Tetragonal Ta4IrCo from first principles

The starting structure is a calculated one from the Alexandria database (agm005880315).

Structure relaxed by r2SCAN in our DFT code. Also run on that structure: the hybrid HSE06 (our DFT code). Relaxed separately: PBEsol (our DFT code) and the machine-learned potential PET-OMat-S.

Computing times, on virtual CPUs of a shared AMD EPYC server
Method | k-points | One run
r2SCAN (our DFT code) | 5×5×7 | 64 s on 1 CPU
r2SCAN (VASP) | 5×5×7 | not given
PBEsol (our DFT code) | 5×5×7 | 38 s on 1 CPU
r2SCAN-L (VASP) | 5×5×7 | not given
r2SCAN (our DFT code, second run) | 5×5×7 | 49 s on 1 CPU
HSE06 (our DFT code) | 5×5×7 | 41 s on 8 CPUs
HISS (our DFT code) | 5×5×7 | 98 s on 8 CPUs
PET-OMat-S | n/a | under 1 s on 1 CPU
One run is the wall time to compute the 12-atom cell from scratch, at fixed geometry with those k-points, plus any analysis of its bands, orbitals and charges, which differs between methods.

The properties listed below are for a state with no moment on Co. HSE06 tends to make a metal's bands too wide and its moments too large, so a GGA is often nearer to measurement. The density of states is a broadened average over interpolated bands, and can be 20% or more from the value at the Fermi level itself.

data_Ta4IrCo
_symmetry_space_group_name_H-M 'P4/mcc'
_symmetry_Int_Tables_number 124
_cell_length_a 6.189
_cell_length_b 6.189
_cell_length_c 5.121
_cell_angle_alpha 90
_cell_angle_beta 90
_cell_angle_gamma 90
loop_
_atom_site_label
_atom_site_fract_x
_atom_site_fract_y
_atom_site_fract_z
Co1 0 0 0.25
Ta1 0.1512 0.3319 0
Ir1 0.5 0.5 0.25

At 0 K, PBEsol finds no imaginary vibration at the zone centre.

Property | Method and value
Formation energy (eV/atom) | r2SCAN gives −0.310, PBEsol gives −0.319, PET-OMat-S gives −0.322
Volume per atom (Å³) | r2SCAN gives 16.35, PBEsol gives 16.10, PET-OMat-S gives 16.63
Bulk modulus (GPa) | PBEsol gives 249, PET-OMat-S gives 223
Density of states within 0.4 eV of E_F (states/eV per atom) | r2SCAN gives 0.82, HSE06 gives 0.65, PBEsol gives 0.87
Shear modulus (GPa) | PBEsol gives 85, PET-OMat-S gives 70
Debye temperature from elasticity (K) | PBEsol gives 298, PET-OMat-S gives 273
Highest phonon at Γ (cm⁻¹) | PBEsol gives 311, PET-OMat-S gives 285

It has no band gap in r2SCAN. It has none in HSE06 or HISS either.